Relaxed structures: TiNiGe2

A uniaxial stress strained TiNiGe2 along [100]. Positive strain is tensile. Indices refer to the conventional cell of the ordered crystal (Pmn21). The atoms and the rest of the lattice relaxed, so that the only stress is the imposed one.

TiNiGe2 (Pmn21), -0.75% uniaxial strain along [100], relaxed in PBEsol (GPAW):
{"group": "Pmn2_1", "cell": {"a": 3.843, "b": 5.795, "c": 5.136}, "sites": [["Ge", "2a", 0, 0.3303, 0.1585], ["Ge", "2a", 0, 0.89, 0.3512], ["Ni", "2a", 0, 0.8634, 0.8374], ["Ti", "2a", 0, 0.3711, 0.6529]]}

TiNiGe2 (Pmn21), -1.5% uniaxial strain along [100], relaxed in PBEsol (GPAW):
{"group": "Pmn2_1", "cell": {"a": 3.814, "b": 5.832, "c": 5.14}, "sites": [["Ge", "2a", 0, 0.3308, 0.1584], ["Ge", "2a", 0, 0.891, 0.3512], ["Ni", "2a", 0, 0.8623, 0.8374], ["Ti", "2a", 0, 0.3705, 0.653]]}

TiNiGe2 (Pmn21), -2.25% uniaxial strain along [100], relaxed in PBEsol (GPAW):
{"group": "Pmn2_1", "cell": {"a": 3.785, "b": 5.871, "c": 5.144}, "sites": [["Ge", "2a", 0, 0.3327, 0.158], ["Ge", "2a", 0, 0.8934, 0.352], ["Ni", "2a", 0, 0.8599, 0.8369], ["Ti", "2a", 0, 0.3684, 0.6531]]}

TiNiGe2 (Pmn21), -2.25% uniaxial strain along [100], other dimensions held, relaxed in PBEsol (GPAW):
{"group": "Pmn2_1", "cell": {"a": 3.785, "b": 5.763, "c": 5.131}, "sites": [["Ge", "2a", 0, 0.3266, 0.1571], ["Ge", "2a", 0, 0.8853, 0.3511], ["Ni", "2a", 0, 0.8657, 0.841], ["Ti", "2a", 0, 0.3746, 0.6508]]}
